Relaxed structures: CSi7

Films of CSi7 with (100) faces were cut to different thicknesses. Each has the bulk's composition, and bare surfaces. The in-plane lattice was held at the bulk's, and all atoms relaxed.

The (100) surface of CSi7 (C2/m), 3.7 Å film, relaxed in r2SCAN (VASP):
8
Lattice="4.787 0 0 0 8.2874 0 0 0 16.3858" pbc="T T F"
Si 2.394 5.087 6.843
Si 1.178 0.12 7.587
Si 3.609 0.12 7.587
Si 0 2.113 8.193
C 2.394 6.257 8.193
Si 1.178 4.105 8.799
Si 3.609 4.105 8.799
Si 2.394 7.426 9.543

The (100) surface of CSi7 (C2/m), 3.7 Å film, relaxed in PBEsol (VASP):
8
Lattice="4.8031 0 0 0 8.1875 0 0 0 16.3858" pbc="T T F"
Si 2.402 5.118 6.727
Si 1.191 0.036 7.682
Si 3.612 0.036 7.682
Si 0 2.087 8.193
C 2.402 6.181 8.193
Si 1.191 4.139 8.704
Si 3.612 4.139 8.704
Si 2.402 7.245 9.658

The (100) surface of CSi7 (C2/m), 7.5 Å film, relaxed in r2SCAN (VASP):
16
Lattice="4.787 0 0 0 8.2874 0 0 0 20.1312" pbc="T T F"
Si 1.196 0.432 7.059
Si 3.591 0.432 7.059
Si 2.394 5.694 7.298
C 2.394 7.512 7.985
Si 0 2.13 8.213
Si 1.181 4.514 9.02
Si 3.606 4.514 9.02
Si 2.394 7.555 9.813
Si 0 2.927 10.318
Si 1.212 5.969 11.111
Si 3.575 5.969 11.111
Si 2.394 0.065 11.918
C 0 2.97 12.146
Si 0 4.788 12.833
Si 1.197 1.763 13.073
Si 3.59 1.763 13.073

The (100) surface of CSi7 (C2/m), 7.5 Å film, relaxed in PBEsol (VASP):
16
Lattice="4.8031 0 0 0 8.1875 0 0 0 20.1312" pbc="T T F"
Si 1.2 0.475 7.021
Si 3.603 0.475 7.021
Si 2.402 5.615 7.258
C 2.402 7.438 7.921
Si 0 2.154 8.246
Si 1.186 4.462 8.995
Si 3.617 4.462 8.995
Si 2.402 7.44 9.749
Si 0 2.916 10.382
Si 1.215 5.895 11.137
Si 3.588 5.895 11.137
Si 2.402 0.015 11.886
C 0 2.919 12.21
Si 0 4.741 12.873
Si 1.201 1.693 13.11
Si 3.602 1.693 13.11

The (100) surface of CSi7 (C2/m), 11.2 Å film, relaxed in r2SCAN (VASP):
24
Lattice="4.787 0 0 0 8.2874 0 0 0 23.8766" pbc="T T F"
Si 2.394 7.596 7.866
C 2.394 5.708 8.053
Si 1.143 4.334 8.194
Si 3.645 4.334 8.194
Si 0 2.342 9.218
Si 1.163 0.181 9.75
Si 3.624 0.181 9.75
Si 2.394 6.001 9.974
Si 0 5.177 10.345
Si 1.208 2.401 11.364
Si 3.579 2.401 11.364
Si 2.394 0.082 11.938
C 0 4.226 11.938
Si 1.208 6.051 12.513
Si 3.579 6.051 12.513
Si 0 3.275 13.532
Si 2.394 2.451 13.903
Si 1.163 8.271 14.127
Si 3.624 8.271 14.127
Si 0 6.109 14.659
Si 1.143 4.118 15.683
Si 3.645 4.118 15.683
C 2.394 2.744 15.823
Si 2.394 0.856 16.011

The (100) surface of CSi7 (C2/m), 11.2 Å film, relaxed in PBEsol (VASP):
24
Lattice="4.8031 0 0 0 8.1875 0 0 0 23.8766" pbc="T T F"
Si 2.402 7.506 7.893
C 2.402 5.622 8.079
Si 1.153 4.234 8.217
Si 3.65 4.234 8.217
Si 0 2.226 9.171
Si 1.158 0.091 9.813
Si 3.645 0.091 9.813
Si 2.402 5.835 10.019
Si 0 5.184 10.34
Si 1.222 2.457 11.291
Si 3.581 2.457 11.291
Si 2.402 0.081 11.938
C 0 4.175 11.938
Si 1.222 5.893 12.585
Si 3.581 5.893 12.585
Si 0 3.166 13.536
Si 2.402 2.515 13.858
Si 1.158 0.072 14.064
Si 3.645 0.072 14.064
Si 0 6.124 14.705
Si 1.153 4.116 15.659
Si 3.65 4.116 15.659
C 2.402 2.728 15.797
Si 2.402 0.844 15.983
